Relaxed structures: TaO

Films of TaO with (110) faces were cut to different thicknesses. Each has the bulk's composition, and bare surfaces. The in-plane lattice was held at the bulk's, and all atoms relaxed.

The (110) surface of TaO (Pm-3m), 6.9 Å film, relaxed in r2SCAN:
14
Lattice="4.2085 0 0 0 5.9517 0 0 0 18.9266" pbc="T T F"
Ta 0 0 6.664
O 2.104 2.976 6.679
Ta 2.104 1.485 7.925
Ta 2.104 4.467 7.925
O 0 1.488 7.991
O 0 4.464 7.991
O 2.104 0 9.463
Ta 0 2.976 9.463
O 0 1.488 10.936
O 0 4.464 10.936
Ta 2.104 1.485 11.001
Ta 2.104 4.467 11.001
O 2.104 2.976 12.247
Ta 0 0 12.262

The (110) surface of TaO (Pm-3m), 6.9 Å film, relaxed in PBEsol:
14
Lattice="4.1901 0 0 0 5.9257 0 0 0 18.9266" pbc="T T F"
Ta 0 0 6.675
O 2.095 2.963 6.677
Ta 2.095 1.48 7.933
Ta 2.095 4.445 7.933
O 0 1.482 7.993
O 0 4.443 7.993
O 2.095 0 9.463
Ta 0 2.963 9.463
O 0 1.482 10.934
O 0 4.443 10.934
Ta 2.095 1.48 10.994
Ta 2.095 4.445 10.994
O 2.095 2.963 12.25
Ta 0 0 12.251

The (110) surface of TaO (Pm-3m), 9.9 Å film, relaxed in r2SCAN:
20
Lattice="4.2085 0 0 0 5.9517 0 0 0 21.8899" pbc="T T F"
Ta 0 0 6.67
O 2.104 2.976 6.67
Ta 2.104 1.475 7.895
Ta 2.104 4.477 7.895
O 0 1.511 7.986
O 0 4.441 7.986
O 2.104 0 9.484
Ta 0 2.976 9.484
O 0 1.488 10.945
Ta 2.104 1.488 10.945
O 0 4.464 10.945
Ta 2.104 4.464 10.945
Ta 0 0 12.406
O 2.104 2.976 12.406
O 0 1.465 13.904
O 0 4.487 13.904
Ta 2.104 1.501 13.995
Ta 2.104 4.451 13.995
O 2.104 0 15.22
Ta 0 2.976 15.22

The (110) surface of TaO (Pm-3m), 9.9 Å film, relaxed in PBEsol:
20
Lattice="4.1901 0 0 0 5.9257 0 0 0 21.8899" pbc="T T F"
Ta 0 0 6.68
O 2.095 2.963 6.67
Ta 2.095 1.475 7.915
Ta 2.095 4.45 7.915
O 0 1.511 7.984
O 0 4.415 7.984
O 2.095 0 9.492
Ta 0 2.963 9.478
O 0 1.481 10.945
Ta 2.095 1.481 10.945
O 0 4.444 10.945
Ta 2.095 4.444 10.945
Ta 0 0 12.412
O 2.095 2.963 12.398
O 0 1.452 13.906
O 0 4.474 13.906
Ta 2.095 1.488 13.975
Ta 2.095 4.438 13.975
O 2.095 0 15.22
Ta 0 2.963 15.21

The (110) surface of TaO (Pm-3m), 12.8 Å film, relaxed in r2SCAN:
26
Lattice="4.2085 0 0 0 5.9517 0 0 0 24.8532" pbc="T T F"
Ta 0 0 6.663
O 2.104 2.976 6.67
Ta 2.104 1.47 7.887
Ta 2.104 4.482 7.887
O 0 1.514 7.983
O 0 4.437 7.983
O 2.104 0 9.479
Ta 0 2.976 9.483
O 0 1.471 10.944
Ta 2.104 1.502 10.918
Ta 2.104 4.45 10.918
O 0 4.481 10.944
Ta 0 0 12.427
O 2.104 2.976 12.427
O 0 1.471 13.909
Ta 2.104 1.502 13.936
Ta 2.104 4.45 13.936
O 0 4.481 13.909
O 2.104 0 15.374
Ta 0 2.976 15.37
O 0 1.514 16.871
O 0 4.437 16.871
Ta 2.104 1.47 16.967
Ta 2.104 4.482 16.967
Ta 0 0 18.19
O 2.104 2.976 18.183

The (110) surface of TaO (Pm-3m), 12.8 Å film, relaxed in PBEsol:
26
Lattice="4.1901 0 0 0 5.9257 0 0 0 24.8532" pbc="T T F"
Ta 0 0 6.68
O 2.095 2.963 6.676
Ta 2.095 1.471 7.914
Ta 2.095 4.455 7.914
O 0 1.509 7.992
O 0 4.417 7.992
O 2.095 0 9.492
Ta 0 2.963 9.482
O 0 1.467 10.949
Ta 2.095 1.492 10.927
Ta 2.095 4.433 10.927
O 0 4.459 10.949
Ta 0 0 12.427
O 2.095 2.963 12.427
O 0 1.467 13.904
Ta 2.095 1.492 13.927
Ta 2.095 4.433 13.927
O 0 4.459 13.904
O 2.095 0 15.362
Ta 0 2.963 15.371
O 0 1.509 16.861
Ta 2.095 1.471 16.939
O 0 4.417 16.861
Ta 2.095 4.455 16.939
Ta 0 0 18.173
O 2.095 2.963 18.178

The (110) surface of TaO (Pm-3m), 15.8 Å film, relaxed in r2SCAN:
32
Lattice="4.2085 0 0 0 5.9517 0 0 0 27.8165" pbc="T T F"
Ta 0 0 6.657
O 2.104 2.976 6.666
Ta 2.104 1.468 7.88
Ta 2.104 4.484 7.88
O 0 1.515 7.977
O 0 4.437 7.977
O 2.104 0 9.475
Ta 0 2.976 9.476
O 0 1.466 10.939
Ta 2.104 1.507 10.91
Ta 2.104 4.445 10.91
O 0 4.486 10.939
Ta 0 0 12.426
O 2.104 2.976 12.421
O 0 1.488 13.908
Ta 2.104 1.488 13.908
O 0 4.464 13.908
Ta 2.104 4.464 13.908
O 2.104 0 15.395
Ta 0 2.976 15.391
O 0 1.51 16.877
Ta 2.104 1.469 16.907
O 0 4.442 16.877
Ta 2.104 4.483 16.907
Ta 0 0 18.34
O 2.104 2.976 18.341
O 0 1.461 19.839
O 0 4.491 19.839
Ta 2.104 1.508 19.936
Ta 2.104 4.443 19.936
O 2.104 0 21.151
Ta 0 2.976 21.159

The (110) surface of TaO (Pm-3m), 15.8 Å film, relaxed in PBEsol:
32
Lattice="4.1901 0 0 0 5.9257 0 0 0 27.8165" pbc="T T F"
Ta 0 0 6.68
O 2.095 2.963 6.679
Ta 2.095 1.468 7.913
Ta 2.095 4.458 7.913
O 0 1.509 7.992
O 0 4.417 7.992
O 2.095 0 9.493
Ta 0 2.963 9.483
O 0 1.463 10.949
Ta 2.095 1.495 10.927
Ta 2.095 4.431 10.927
O 0 4.463 10.949
Ta 0 0 12.429
O 2.095 2.963 12.427
O 0 1.481 13.908
Ta 2.095 1.481 13.908
O 0 4.444 13.908
Ta 2.095 4.444 13.908
O 2.095 0 15.39
Ta 0 2.963 15.387
O 0 1.5 16.867
Ta 2.095 1.468 16.89
O 0 4.426 16.867
Ta 2.095 4.458 16.89
Ta 0 0 18.333
O 2.095 2.963 18.323
O 0 1.454 19.824
O 0 4.472 19.824
Ta 2.095 1.495 19.904
Ta 2.095 4.431 19.904
O 2.095 0 21.137
Ta 0 2.963 21.136
